Relaxed structures: In3GaP4

In In3GaP4, one In atom in 12 (site 3 of 3) was replaced by Ti or Zn. All runs used one cell of 32 atoms, in which the atoms and the lattice relaxed.

In3GaP4 (P1), relaxed in r2SCAN:
32
Lattice="-6.7931 -6.1343 -0.0062 -5.5649 2.0453 -7.0039 8.0209 -2.0438 -6.9898" pbc="T T T"
P -3.753 -4.088 -12.576
In -1.225 -4.089 -12.205
P -0.486 -2.044 -10.906
Ga -4.948 -4.088 -10.508
Ga 1.845 -2.043 -10.502
P -4.398 -6.133 -9.312
P 2.395 -4.088 -9.306
P -4.398 -2.044 -9.313
In -1.892 -6.134 -8.793
In -8.685 -4.089 -8.8
In -1.892 -2.044 -8.793
P -8.072 -2.044 -7.45
P -1.279 -4.089 -7.443
P 5.514 -2.044 -7.437
P -1.279 0.001 -7.444
In 1.227 -4.089 -6.998
In -5.566 -2.044 -7.005
In 1.227 0.001 -6.998
P -4.981 -4.089 -5.579
P 1.812 -2.044 -5.572
P -4.981 0.001 -5.579
In -2.453 -4.089 -5.208
In 4.34 -2.044 -5.202
In -2.452 0 -5.209
P -1.714 -6.134 -3.908
P -8.507 -4.089 -3.915
P -1.714 -2.044 -3.909
Ga -6.176 -4.089 -3.512
Ga 0.617 -2.044 -3.505
P -5.626 -6.134 -2.316
In -3.12 -2.045 -1.797
In -0.001 0 -0.002

Ti substituting for In (site 3 of 3) in In3GaP4 (P1), 1 in 12, spin-polarized, relaxed in r2SCAN:
32
Lattice="-6.7814 -6.1009 -0.0234 -5.5728 2.034 -7.0147 7.9904 -2.0337 -6.9674" pbc="T T T"
P -3.776 -4.064 -12.582
In -1.256 -4.081 -12.183
P -0.507 -2.032 -10.9
Ga -4.966 -4.076 -10.517
Ga 1.821 -2.022 -10.496
P -4.339 -6.1 -9.334
P 2.369 -4.062 -9.302
P -4.411 -2.037 -9.322
Ti -1.929 -6.101 -8.799
In -8.692 -4.068 -8.814
In -1.911 -2.064 -8.787
P -1.316 -4.167 -7.475
P -8.085 -2.019 -7.457
P 5.471 -1.933 -7.452
P -1.278 -0.013 -7.439
In 1.199 -8.128 -6.999
In -5.545 -6.105 -7.034
In 1.195 -4.074 -7.002
In -5.578 -2.03 -7.021
P -4.994 -4.067 -5.592
P 1.794 -2.041 -5.573
P -4.983 0.003 -5.599
In -2.465 -4.067 -5.216
In 4.32 -2.036 -5.196
In -2.456 0.016 -5.2
P -1.722 -6.101 -3.909
P -1.719 -2.034 -3.908
P -8.535 -4.067 -3.845
Ga -6.175 -4.067 -3.522
Ga 0.611 -2.036 -3.505
P -5.618 -6.103 -2.332
In -3.125 -2.001 -1.795

Ti substituting for In (site 3 of 3) in In3GaP4 (P1), 1 in 12, spin-polarized, relaxed in PBEsol:
32
Lattice="-6.7547 -6.0891 -0.0118 -5.5388 2.0298 -6.9638 7.9666 -2.0252 -6.9355" pbc="T T T"
P -3.746 -4.056 -12.501
In -1.241 -4.075 -12.089
P -0.489 -2.019 -10.83
Ga -4.921 -4.06 -10.439
Ga 1.835 -2.017 -10.43
P -4.303 -6.085 -9.26
P -4.381 -2.028 -9.256
P 2.373 -4.051 -9.25
Ti -1.923 -6.084 -8.739
In -8.643 -4.059 -8.744
In -1.893 -2.043 -8.727
P -1.307 -4.169 -7.457
P -8.04 -2.02 -7.386
P 5.447 -1.912 -7.442
P -1.262 -0.003 -7.376
In -5.511 -6.091 -6.978
In 1.204 -4.069 -6.967
In -5.539 -2.025 -6.969
P -4.961 -4.057 -5.552
P -4.962 0.011 -5.563
P 1.792 -2.039 -5.548
In -2.445 -4.064 -5.188
In 4.308 -2.029 -5.179
In -2.451 0.026 -5.15
P -1.707 -6.091 -3.881
P -1.709 -2.033 -3.889
P -8.499 -4.059 -3.765
Ga -6.134 -4.06 -3.489
Ga 0.617 -2.032 -3.484
P -5.591 -6.093 -2.312
In -3.107 -2.009 -1.78
In -6.764 -6.078 -0.032

Zn substituting for In (site 3 of 3) in In3GaP4 (P1), 1 in 12, relaxed in r2SCAN:
32
Lattice="-6.7587 -6.0876 -0.017 -5.5426 2.0239 -6.9976 7.9557 -2.0134 -6.9546" pbc="T T T"
P -3.754 -4.047 -12.549
In -1.237 -4.08 -12.132
P -0.492 -2.005 -10.875
Ga -4.917 -4.094 -10.468
Ga 1.836 -1.982 -10.446
P -4.258 -6.08 -9.276
P 2.355 -4.04 -9.274
P -4.386 -2.032 -9.298
Zn -1.92 -6.078 -8.778
In -8.656 -4.063 -8.795
In -1.888 -2.063 -8.753
P -1.334 -4.176 -7.501
P 5.425 -1.889 -7.485
P -8.045 -2.024 -7.431
P -1.271 -0.005 -7.413
In -5.512 -6.083 -7.039
In 1.145 -4.058 -6.993
In -5.542 -2.031 -6.997
In 7.901 -2.001 -6.967
P -4.974 -4.064 -5.563
P 1.782 -2.03 -5.565
P -4.961 0.01 -5.58
In -2.437 -4.066 -5.242
In 4.313 -2.022 -5.232
In -2.44 0.046 -5.17
P -1.706 -6.09 -3.899
P -1.721 -2.033 -3.906
P -8.534 -4.057 -3.783
Ga -6.194 -4.053 -3.508
Ga 0.604 -2.025 -3.497
P -5.61 -6.084 -2.316
In -3.107 -1.987 -1.775

Zn substituting for In (site 3 of 3) in In3GaP4 (P1), 1 in 12, relaxed in PBEsol:
32
Lattice="-6.7266 -6.064 -0.0174 -5.5161 2.0153 -6.9655 7.9154 -2.0032 -6.9204" pbc="T T T"
P -3.737 -4.029 -12.492
In -1.233 -4.063 -12.074
P -0.494 -1.996 -10.824
Ga -4.894 -4.078 -10.417
Ga 1.827 -1.972 -10.393
P -4.365 -2.025 -9.254
P -4.232 -6.056 -9.23
P 2.342 -4.023 -9.228
In -8.616 -4.047 -8.754
Zn -1.916 -6.053 -8.736
In -1.88 -2.055 -8.71
P -1.331 -4.166 -7.472
P 5.396 -1.872 -7.454
P -8.006 -2.017 -7.397
P -1.264 -0.004 -7.379
In -5.485 -6.058 -7.007
In 1.137 -4.04 -6.96
In -5.514 -2.024 -6.964
In 7.862 -1.991 -6.931
P -4.937 0.01 -5.556
P -4.95 -4.049 -5.538
P 1.772 -2.021 -5.542
In -2.426 -4.048 -5.218
In 4.291 -2.014 -5.209
In -2.429 0.048 -5.146
P -1.702 -6.066 -3.883
P -1.717 -2.024 -3.889
P -8.5 -4.042 -3.759
Ga -6.165 -4.037 -3.49
Ga 0.602 -2.016 -3.477
P -5.585 -6.059 -2.304
In -3.091 -1.979 -1.763
